Relaxed structures: ScAlN2

In ScAlN2 at 1.5 GPa, every Al atom was replaced by B or Ga. Each began in the structure of ScAlN2, and the atoms and the lattice relaxed at 1.5 GPa within its symmetry.

ScBN2 (R3m), at 1.5 GPa, relaxed in PBEsol (VASP):
{"group": "R3m", "cell": {"a": 2.961, "c": 15.372}, "sites": [["B", "3a", 0, 0, 0.4945], ["N", "3a", 0, 0, 0.3961], ["N", "3a", 0, 0, 0.8611], ["Sc", "3a", 0, 0, 0.9982]]}

ScGaN2 (R3m), at 1.5 GPa, relaxed in PBEsol (VASP):
{"group": "R3m", "cell": {"a": 3.294, "c": 16.228}, "sites": [["Ga", "3a", 0, 0, 0.4991], ["N", "3a", 0, 0, 0.3794], ["N", "3a", 0, 0, 0.8708], ["Sc", "3a", 0, 0, 0.0007]]}
